Relaxed structures: MoVC2

In MoVC2, every V atom was replaced by Ta or W. Each began in the structure of MoVC2, and the atoms and the lattice relaxed within its symmetry.

MoVC2 (P63/mmc), relaxed in PBEsol (our DFT code):
{"group": "P6_3/mmc", "cell": {"a": 2.868, "c": 10.841}, "sites": [["C", "4f", "1/3", "2/3", 0.1212], ["Mo", "2b", 0, 0, 0.25], ["V", "2a", 0, 0, 0]]}

MoVC2 (P63/mmc), relaxed in LDA (GPAW):
{"group": "P6_3/mmc", "cell": {"a": 2.85, "c": 10.765}, "sites": [["C", "4f", "1/3", "2/3", 0.1214], ["Mo", "2b", 0, 0, 0.25], ["V", "2a", 0, 0, 0]]}

MoVC2 (P63/mmc), relaxed in rev-vdW-DF2 (CP2K):
{"group": "P6_3/mmc", "cell": {"a": 2.896, "c": 10.92}, "sites": [["C", "4f", "1/3", "2/3", 0.1207], ["Mo", "2b", 0, 0, 0.25], ["V", "2a", 0, 0, 0]]}

MoTaC2 (P63/mmc), relaxed in PBEsol (our DFT code):
{"group": "P6_3/mmc", "cell": {"a": 2.965, "c": 11.331}, "sites": [["C", "4f", "1/3", "2/3", 0.1297], ["Mo", "2b", 0, 0, 0.25], ["Ta", "2a", 0, 0, 0]]}

MoTaC2 (P63/mmc), relaxed in LDA (GPAW):
{"group": "P6_3/mmc", "cell": {"a": 2.945, "c": 11.26}, "sites": [["C", "4f", "1/3", "2/3", 0.1298], ["Mo", "2b", 0, 0, 0.25], ["Ta", "2a", 0, 0, 0]]}

MoTaC2 (P63/mmc), relaxed in rev-vdW-DF2 (CP2K):
{"group": "P6_3/mmc", "cell": {"a": 2.987, "c": 11.394}, "sites": [["C", "4f", "1/3", "2/3", 0.1284], ["Mo", "2b", 0, 0, 0.25], ["Ta", "2a", 0, 0, 0]]}

MoWC2 (P63/mmc), relaxed in r2SCAN (our DFT code):
{"group": "P6_3/mmc", "cell": {"a": 2.913, "c": 11.363}, "sites": [["C", "4f", "1/3", "2/3", 0.1264], ["Mo", "2b", 0, 0, 0.25], ["W", "2a", 0, 0, 0]]}

MoWC2 (P63/mmc), relaxed in LDA (GPAW):
{"group": "P6_3/mmc", "cell": {"a": 2.876, "c": 11.253}, "sites": [["C", "4f", "1/3", "2/3", 0.1268], ["Mo", "2b", 0, 0, 0.25], ["W", "2a", 0, 0, 0]]}

MoTaC2 (P63/mmc), held on the lattice of MoVC2, relaxed in r2SCAN (our DFT code):
{"group": "P6_3/mmc", "cell": {"a": 2.896, "c": 10.841}, "sites": [["C", "4f", "1/3", "2/3", 0.129], ["Mo", "2b", 0, 0, 0.25], ["Ta", "2a", 0, 0, 0]]}

MoTaC2 (P63/mmc), held on the lattice of MoVC2, relaxed in PBEsol (our DFT code):
{"group": "P6_3/mmc", "cell": {"a": 2.868, "c": 10.841}, "sites": [["C", "4f", "1/3", "2/3", 0.1296], ["Mo", "2b", 0, 0, 0.25], ["Ta", "2a", 0, 0, 0]]}

MoTaC2 (P63/mmc), held on the lattice of MoVC2, relaxed in LDA (GPAW):
{"group": "P6_3/mmc", "cell": {"a": 2.85, "c": 10.764}, "sites": [["C", "4f", "1/3", "2/3", 0.1298], ["Mo", "2b", 0, 0, 0.25], ["Ta", "2a", 0, 0, 0]]}
